Relaxed structures: Zr2Ta2MoC5

In Zr2Ta2MoC5, one C atom in 15 (next to 6 Ta) was replaced by B or P. All runs used one cell of 30 atoms, in which the atoms and the lattice relaxed.

B substituting for C (next to 6 Ta) in Zr2Ta2MoC5 (Cm), 1 in 15, relaxed in r2SCAN:
30
Lattice="-4.8231 2.7863 0.0003 -4.8217 -2.7838 0.0006 1.6061 0.9273 13.0875" pbc="T T T"
Mo -6.428 0.004 0.052
Mo -3.214 -0.003 0.09
Mo -0.004 0.001 0.089
C -8.033 0.928 1.33
C -4.826 0.927 1.33
C -1.608 0.934 1.33
Ta -4.821 -0.928 2.549
Ta -1.607 -0.927 2.549
Ta -3.217 1.857 2.547
C -3.215 0.001 3.848
C -4.823 2.786 3.848
B -6.431 0.001 3.855
Ta -3.221 -1.854 5.153
Ta -4.818 0.932 5.153
Ta -1.609 0.922 5.153
C -4.825 -0.926 6.398
C -6.431 1.855 6.398
C -3.214 1.859 6.398
Zr -6.43 0.001 7.814
Zr -3.215 0.001 7.808
Zr 0 0 7.808
C -8.037 0.929 9.197
C -4.825 0.928 9.194
C -1.608 0.93 9.196
Zr -4.823 -0.929 10.57
Zr -1.609 -0.928 10.57
Zr -3.215 1.858 10.57
C -6.429 0.002 11.968
C -3.218 0.001 11.964
C -4.824 2.783 11.964

B substituting for C (next to 6 Ta) in Zr2Ta2MoC5 (Cm), 1 in 15, relaxed in PBEsol:
30
Lattice="-4.7898 2.7672 0 -4.7883 -2.7646 0 1.596 0.9215 12.9978" pbc="T T T"
Mo -6.386 0.003 0.063
Mo -3.192 -0.002 0.084
Mo -0.002 0.001 0.084
C -7.974 0.92 1.306
C -4.796 0.919 1.305
C -1.597 0.931 1.305
Ta -4.776 -0.927 2.53
Ta -1.596 -0.907 2.53
Ta -3.205 1.838 2.53
B -6.386 0.002 3.827
C -3.193 0.001 3.823
C -4.79 2.767 3.823
Ta -3.205 -1.836 5.121
Ta -4.776 0.931 5.121
Ta -1.597 0.907 5.12
C -4.792 -0.919 6.36
C -6.386 1.842 6.36
C -3.19 1.846 6.36
Zr -6.385 0.002 7.757
Zr -3.192 0.001 7.758
Zr 0 0 7.758
C -7.981 0.924 9.136
C -4.791 0.923 9.134
C -1.597 0.923 9.136
Zr -4.789 -0.921 10.497
Zr -1.597 -0.921 10.496
Zr -3.193 1.845 10.497
C -6.385 0.002 11.886
C -3.194 0.001 11.884
C -0.001 -0.001 11.884

B substituting for C (next to 6 Ta) in Zr2Ta2MoC5 (Cm), 1 in 15, relaxed in HSE06:
30
Lattice="-4.8019 2.7742 0.0005 -4.8001 -2.7711 0.0007 1.5985 0.9232 13.0217" pbc="T T T"
Mo -6.395 0.004 0.052
Mo -3.204 -0.01 0.093
Mo -0.009 0.01 0.092
C -7.997 0.923 1.309
C -4.805 0.924 1.308
C -1.602 0.931 1.309
Ta -4.798 -0.924 2.524
Ta -1.599 -0.92 2.522
Ta -3.204 1.848 2.517
B -6.403 0.002 3.832
C -3.2 0.002 3.826
C -4.802 2.773 3.826
Ta -3.208 -1.845 5.131
Ta -4.795 0.929 5.131
Ta -1.602 0.917 5.131
C -4.804 -0.922 6.374
C -6.403 1.847 6.374
C -3.2 1.85 6.374
Zr -6.402 0.002 7.78
Zr -3.201 0.001 7.775
Zr -4.802 2.774 7.775
C -8.002 0.926 9.157
C -4.804 0.924 9.154
C -1.602 0.925 9.156
Zr -4.802 -0.925 10.523
Zr -1.602 -0.924 10.522
Zr -3.201 1.85 10.523
C -6.4 0.003 11.913
C -3.205 0.002 11.904
C -4.804 2.77 11.906

P substituting for C (next to 6 Ta) in Zr2Ta2MoC5 (Cm), 1 in 15, relaxed in r2SCAN:
30
Lattice="-4.8763 2.814 -0.001 -4.8775 -2.8162 -0.0014 1.6291 0.9397 13.177" pbc="T T T"
Mo -6.489 0.002 0.217
C -8.063 0.897 1.306
C -4.936 0.902 1.307
C -1.626 1.013 1.31
Ta -4.686 -1.05 2.469
Ta -1.626 -0.72 2.468
Ta -3.441 1.766 2.468
P -6.5 -0.001 3.833
C -3.249 0.001 3.886
C -4.873 2.814 3.886
Ta -3.374 -1.805 5.271
Ta -1.624 0.794 5.27
Ta -4.751 1.01 5.273
C -4.889 -0.932 6.48
C -6.501 1.86 6.48
C -3.234 1.885 6.482
Zr -6.502 -0.002 7.856
Zr -3.248 -0.001 7.92
Zr 0.001 0.002 7.921
C -3.256 -1.873 9.27
C -4.871 0.94 9.288
C -1.623 0.931 9.271
Zr -4.88 -0.926 10.628
Zr -6.492 1.866 10.63
Zr -3.259 1.871 10.635
C -6.537 -0.022 12.035
C -3.215 -0.02 12.034
C 0.001 0.041 12.034
Mo -3.261 -1.865 13.139
Mo -1.613 0.931 13.139

P substituting for C (next to 6 Ta) in Zr2Ta2MoC5 (Cm), 1 in 15, relaxed in PBEsol:
30
Lattice="-4.8391 2.7932 -0.0002 -4.8396 -2.7941 -0.0003 1.6139 0.9316 13.0771" pbc="T T T"
Mo -4.845 -2.785 0.004
Mo -3.222 -0.008 0.005
Mo -6.444 0.002 0.155
C -8.004 0.893 1.282
C -4.898 0.897 1.282
C -1.615 1.002 1.283
Ta -4.671 -1.03 2.446
Ta -1.614 -0.736 2.446
Ta -3.397 1.763 2.447
P -6.451 0 3.803
C -3.226 0 3.855
C -4.838 2.793 3.855
Ta -3.341 -1.796 5.233
Ta -1.612 0.799 5.234
Ta -4.725 0.997 5.236
C -4.857 -0.922 6.44
C -6.453 1.842 6.44
C -3.207 1.873 6.44
Zr -6.453 -0.001 7.808
Zr -3.225 -0.001 7.855
Zr 0 0.002 7.855
C -3.23 -1.86 9.208
C -4.835 0.933 9.22
C -1.612 0.926 9.208
Zr -4.842 -0.924 10.554
Zr -6.447 1.856 10.555
Zr -3.231 1.859 10.558
C -6.473 -0.013 11.943
C -3.204 -0.013 11.941
C 0 0.026 11.942

P substituting for C (next to 6 Ta) in Zr2Ta2MoC5 (Cm), 1 in 15, relaxed in HSE06:
30
Lattice="-4.8534 2.7991 -0.0024 -4.8563 -2.8041 -0.0039 1.6272 0.9382 13.1128" pbc="T T T"
Mo -6.432 0.012 0.193
C -8.022 0.888 1.283
C -4.907 0.899 1.288
C -1.617 1.012 1.29
Ta -4.666 -1.041 2.45
Ta -1.615 -0.722 2.448
Ta -3.419 1.761 2.443
P -6.467 -0.001 3.806
C -3.23 0.002 3.861
C -4.845 2.8 3.861
Ta -3.358 -1.797 5.244
Ta -1.615 0.79 5.244
Ta -4.727 1.005 5.246
C -4.866 -0.928 6.453
C -6.469 1.85 6.454
C -3.216 1.876 6.456
Zr -6.471 -0.003 7.818
Zr -3.231 -0.001 7.883
Zr 0.003 0.003 7.886
C -3.241 -1.863 9.228
C -4.846 0.936 9.244
C -1.614 0.926 9.23
Zr -4.859 -0.923 10.577
Zr -6.463 1.855 10.582
Zr -3.241 1.863 10.591
C -6.505 -0.022 11.985
C -3.204 -0.019 11.968
C 0.002 0.038 11.97
Mo -3.259 -1.845 13.086
Mo -1.601 0.913 13.087
